V6AgO15 (Cm)

The starting structure is Materials Project mp-1216494.

VASP relaxed the atoms and the lattice in PBE+U, with PBE PAW potentials (O, V_pv, Ag), a 520 eV cutoff, Gaussian smearing of 0.05 eV, U = 3.25 eV on V d and 6×6×3 k-points along the computed cell's own vectors. r2SCAN was run once at that geometry, with no U, from the same starting spins. The spins are collinear and spin–orbit coupling is left out, so no moment has an orbital part. An atom's moment is the part within a sphere round it, so the atoms' moments needn't add up to the cell's. In a test, such moments on V to Ni lay typically 0.2 to 0.4 μB from measured ordered moments. In a test, a search of spin orders like the one below ended with antiparallel spins for three in four known antiferromagnets, and with parallel ones for seven in eight ferromagnets.

Computing times, on virtual CPUs of a shared server
Method | k-points | Work | Runs | Total CPU time
PBE+U (VASP) | 6×6×3 | 1 cell of 22 atoms, relaxed | 9 | 7.8 h
r2SCAN (VASP) | 6×6×3 | 1 cell of 22 atoms, fixed geometry | 1 | 1.8 h
A total includes any relaxation, mostly from another method's geometry, and further runs for band edges, spin states, other properties or references, whose cells and meshes can differ.

In a metal, r2SCAN tends to overstate moments. The PBE+U formation energy is against the pure elements, each relaxed by the same method but with no U on V. It includes the fitted corrections of Wang et al. (2021) that the Materials Project uses: −0.687 eV for each O and −1.700 eV for each V. In a test on known compounds, such values lay typically 0.05 eV per atom from measured enthalpies, and over 0.18 in one case of ten. It doesn't show whether the crystal is stable against other compounds.

The crystal is monoclinic (Cm). Its 22-atom cell in POSCAR format:
V6AgO15
1.0
0 -3.6607 0
-7.9331 1.8303 0.122
3.636 0 -9.6276
O V Ag
15 6 1
Direct
0.7599 0.5197 0.4315
0.2429 0.4858 0.574
0.3989 0.7979 0.474
0.6051 0.2102 0.5171
0.6323 0.2645 0.0676
0.364 0.728 0.9305
0.263 0.526 0.2247
0.7315 0.4631 0.7788
0.9989 0.9978 0.9937
0.1118 0.2236 0.2703
0.8788 0.7577 0.7283
0.4377 0.8754 0.2337
0.5597 0.1195 0.7734
0.8153 0.6306 0.0592
0.1835 0.3669 0.9447
0.1214 0.2427 0.1161
0.8838 0.7676 0.8904
0.337 0.6739 0.1042
0.6592 0.3183 0.8919
0.289 0.578 0.4123
0.7167 0.4334 0.5934
0.0057 0.0115 0.3936

Spin moments in μB, in the same order of atoms:
PBE+U: −0.01 0.00 −0.02 0.00 −0.06 −0.02 −0.05 0.00 −0.06 −0.07 −0.02 −0.07 −0.01 −0.06 0.00 0.56 0.15 0.59 0.01 0.13 0.01 −0.01
r2SCAN: −0.01 −0.01 −0.02 −0.01 −0.04 −0.01 −0.04 −0.01 −0.05 −0.06 −0.02 −0.06 −0.02 −0.03 −0.01 0.46 0.15 0.48 0.08 0.15 0.05 −0.01

Property | Method and value
Net spin moment of the 22-atom cell | PBE+U gives 1.00 μB, r2SCAN gives 1.00 μB
Formation energy | PBE+U gives −2.178 eV/atom
Volume | PBE+U gives 12.63 Å³ per atom

In PBE+U the state given has parallel spins, and no gap or one of under 0.1 eV. Its spins started with sizes of 3 μB on V. The crystal was first relaxed from a start with parallel spins, and one other pattern of signs was then tried at that geometry. The first state is the one given. The other had antiparallel spins that cancel, and lay 1 meV per atom of V above it. So small a difference leaves the true order open. The relaxation kept the symmetry of the atoms and their starting spins. Any distortions of under 0.02 Å were then averaged out.